Relaxed structures: TiSTe

Sheets with different numbers of (0001) layers were taken from layered TiSTe, stacked as in the bulk. Indices refer to the conventional cell of the ordered crystal (P3m1). Each sheet stands free in vacuum, and its atoms and in-plane lattice relaxed.

TiSTe (P3m1), relaxed in PBE+D3(BJ) (GPAW):
{"group": "P3m1", "cell": {"a": 3.51, "c": 6.079}, "sites": [["S", "1b", "1/3", "2/3", 0.2437], ["Te", "1c", "2/3", "1/3", 0.7223], ["Ti", "1a", 0, 0, 0.034]]}

A sheet of TiSTe (P3m1), 1 layer, relaxed in PBE+D3(BJ) (GPAW):
3
Lattice="3.5274 0 0 -1.7637 3.0548 0 0 0 16.1646" pbc="T T F"
Te 1.764 1.018 6.497
Ti 0 0 8.406
S 0 2.037 9.659

A sheet of TiSTe (P3m1), 2 layers, relaxed in PBE+D3(BJ) (GPAW):
6
Lattice="3.5178 0 0 -1.7589 3.0465 0 0 0 22.2719" pbc="T T F"
Te 1.759 1.015 6.481
Ti 0 0 8.384
S 0 2.031 9.653
Te 1.759 1.015 12.619
Ti 0 0 14.524
S 0 2.031 15.784

A sheet of TiSTe (P3m1), 3 layers, relaxed in PBE+D3(BJ) (GPAW):
9
Lattice="3.5143 0 0 -1.7572 3.0435 0 0 0 28.3791" pbc="T T F"
Te 1.757 1.014 6.477
Ti 0 0 8.382
S 0 2.029 9.653
Te 1.757 1.014 12.605
Ti 0 0 14.502
S 0 2.029 15.774
Te 1.757 1.014 18.727
Ti 0 0 20.634
S 0 2.029 21.896
